Cubic HfPo from first principles

This crystal was built from HfPo (P63/mmc) by relaxing it anew from the zinc blende structure.

Method
The geometry is from r2SCAN (our DFT code, 600 eV cutoff) under symmetry constraints. Single-point runs followed with the hybrid HSE06 (our DFT code). Values from PBEsol (VASP) follow a separate relaxation.

Computing times, on virtual CPUs of a shared Intel Xeon server
Method | k-points | One run
r2SCAN (our DFT code) | 11×11×11 | 1.7 min on 1 CPU
r2SCAN (VASP) | 11×11×11 | not given
PBEsol (VASP) | 11×11×11 | not given
OFR2 (VASP) | 11×11×11 | not given
r2SCAN+SOC (our DFT code) | 11×11×11 | 4 min on 1 CPU
HSE06 (our DFT code) | 9×9×9 | 5.3 min on 8 CPUs
HISS+SOC (our DFT code) | 9×9×9 | 16 min on 16 CPUs
RPA@r2SCAN (VASP) | n/a | not given
One run is the wall time to compute the 2-atom cell from scratch, at fixed geometry with those k-points, plus any analysis of its bands, orbitals and charges, which differs between methods. The RPA's time for a cell covers about twenty starts of its program, on the primitive cell and several k-meshes, which count as one run.

Spin-orbit coupling splits the 6p bands of Po by 2 eV or more, so the gaps, masses and densities of states of a method without it are rough. The Fermi velocity is from interpolated bands, which at times puts it 10 to 20% too low. HSE06 tends to make a metal's bands too wide and its moments too large, so a GGA is often nearer to measurement. The density of states is a broadened average over interpolated bands, and can be 20% or more from the value at the Fermi level itself.

Properties
Property | Method and value
Formation energy (eV/atom) | r2SCAN gives 0.625, PBEsol gives 0.728
Volume per atom (Å³) | r2SCAN gives 36.37, PBEsol gives 35.42
Density of states at E_F (states/eV per atom) | r2SCAN gives 1.92, HSE06 gives 1.64, PBEsol gives 1.92
Highest phonon at Γ (cm⁻¹) | PBEsol gives 138
Mean Fermi velocity (10⁵ m/s) | r2SCAN gives 2.4, HSE06 gives 2.6, PBEsol gives 2.4

It has no band gap in r2SCAN, and the states at the Fermi level are mainly Hf d. It has none in HSE06 or HISS+SOC either. The hybrid HISS+SOC in our DFT code disagrees on the density of states at E_F, giving 1.08 states/eV per atom.

Stability
At 0 K, PBEsol finds it unstable against strain. In r2SCAN another structure, of space group P63/mmc, lies 794 meV/atom lower. The RPA's numerical error is about 5 meV per atom in a crystal with a clear gap and 15 in one without, or at times three times that, so it doesn't resolve smaller differences. Between two structures, the frozen 4f shell of Hf can add up to 5 meV per atom for each 1% by which their volumes differ. In RPA@r2SCAN (VASP), at the r2SCAN geometry, this crystal's formation energy from the elements is 0.626 eV/atom, and another structure, of space group P63/mmc, lies 881 meV/atom lower.

Structure
The crystal is cubic (F-43m). Its primitive cell in fractional coordinates:
a, b, c = 4.686, 4.686, 4.686 Å; α, β, γ = 60°, 60°, 60°
Hf 0 0 0
Po 0.25 0.25 0.25